Computed properties of InWCN (P3m1)

InWCN was built from AlWCN (P3m1; itself made from WN by substitution) by replacing Al by In.

Method
The geometry is from r2SCAN (our DFT code, 500 eV cutoff) under symmetry constraints. Values from PBEsol (our DFT code) follow a separate relaxation.

Computing times, on virtual CPUs of a shared Intel Xeon (Granite Rapids) server
Method | k-points | One run
r2SCAN (our DFT code) | 14×14×7 | 2.7 min on 1 CPU
r2SCAN (VASP) | 14×14×7 | not given
PBEsol (our DFT code) | 14×14×7 | 46 s on 1 CPU
LAK (VASP) | 14×14×7 | not given
One run is the wall time to compute the 4-atom cell from scratch, at fixed geometry with those k-points, plus any analysis of its bands, orbitals and charges, which differs between methods.

A machine-learned potential finds that this structure, once disturbed, distorts and gains at least 43 meV per atom. The formation energy's elemental references include diamond-cubic C. The plasma energy is the unscreened one, from the bands' slopes on the Fermi surface, which was sampled on a fine grid of its own, and not on the k-mesh. It is not the plasmon's energy, which is shifted by transitions between bands. Among metals that have been measured, Drude fits to optical data mostly come within 10% of such values for simple and noble metals. They are up to about 40% lower for transition metals and their compounds, and lower still for strongly correlated ones. The mean over directions is a root mean square. Spin-orbit coupling can matter with W: in tests on metals with 5d elements, it lowered the plasma energy by 5% typically and 17% at most. The product ρλ of resistivity and mean free path follows from the Fermi surface alone, which was sampled on a fine grid of its own, and not on the k-mesh. It assumes one mean free path λ for all electrons, and gives neither ρ nor λ by itself. The smaller it is, the less resistivity a thin film's or wire's surfaces add. As a guide to real films it is rough: among metals that have been measured, fits to resistivity against thickness match it for some, and are larger for most, at times tenfold. The mean over directions is a harmonic one. Spin-orbit coupling can matter with W: in tests on W and Pt, it raised ρλ by 10 to 25%.

Structure
The crystal is trigonal, P3m1 (No. 156), with a = 3.299 Å, c = 6.114 Å. Its sites are C 1c (2/3, 1/3, 0.482); N 1b (1/3, 2/3, 0.047); In 1c (2/3, 1/3, 0.862); W 1b (1/3, 2/3, 0.359).

Properties
Formation energy (eV/atom): r2SCAN gives 0.341, PBEsol gives 0.409
Volume per atom (Å³): r2SCAN gives 14.41, PBEsol gives 14.21
Drude plasma energy (mean over directions), in eV: r2SCAN gives 3.01, PBEsol gives 3.09
Resistivity times mean free path, ρλ (mean over directions), in 10⁻¹⁶ Ω m²: r2SCAN gives 27.9, PBEsol gives 26.6

It has no band gap in r2SCAN.

Stability
At 0 K, PBEsol finds almost no stiffness against one strain. In r2SCAN it is unstable against its elements.